Computed properties of CaAlIn5 (P4/mmm)

This crystal was built from CaZnIn5 (P4/mmm) by replacing Zn by Al.

Method
Our DFT code relaxed the cell in r2SCAN, with our DFT code's soft PAW datasets, plane waves to 500 eV, Gaussian smearing of 0.1 eV. A copy was also relaxed with PBEsol (our DFT code) and the machine-learned potential PET-MAD-S 1.6.

Computing times, on virtual CPUs of a shared AMD EPYC server
Method | k-points | One run
r2SCAN (our DFT code) | 7×7×5 | 37 s on 1 CPU
PBEsol (our DFT code) | 7×7×5 | 26 s on 1 CPU
MS1 (VASP) | 7×7×5 | not given
rSCAN (GPAW) | 7×7×5 | not given
HSE06 (our DFT code) | 6×6×4 | 51 s on 4 CPUs
PET-MAD-S 1.6 | n/a | under 1 s on 1 CPU
One run is the wall time to compute the 7-atom cell from scratch, at fixed geometry with those k-points, plus any analysis of its bands, orbitals and charges, which differs between methods.

The resistivity is only the part that phonons cause in a perfect, ordered crystal, by the Boltzmann equation with harmonic phonons and no thermal expansion. In tests, half of 74 compounds measured 1.1 to 2 times r2SCAN's value, or 1.2 to 2.1 times PBEsol's, in part from their defects. A quarter measured more, carbides often several times as much, and a few about a third less than was computed. The mean over directions is the inverse of the mean conductivity, and is near a polycrystal's value.

Structure
The crystal is tetragonal (P4/mmm). Its primitive cell in extended XYZ format, in Å:
7
Lattice="4.8089 0 0 0 4.8089 0 0 0 7.7212" pbc="T T T"
Ca 0 0 0
Al 0 0 3.861
In 2.404 2.404 0
In 0 2.404 2.259
In 0 2.404 5.462
In 2.404 0 2.259
In 2.404 0 5.462

Properties
Property | r2SCAN | PBEsol | PET-MAD-S 1.6
Formation energy (eV/atom) | −0.200 | −0.162 | −0.173
Volume per atom (Å³) | 25.51 | 24.90 | 25.51
Resistivity from phonons at 300 K (mean over directions), in μΩ cm | 15.7 | 15.1 | n/a
Bulk modulus (GPa) | n/a | 45 | 39

It has no band gap in r2SCAN, and the states at the Fermi level are mainly In p and In s. It has none in HSE06 either.

Stability
At 0 K, r2SCAN finds no imaginary vibration in a supercell of 126 atoms, though PET-MAD-S 1.6 finds a vibration that is very soft or unstable.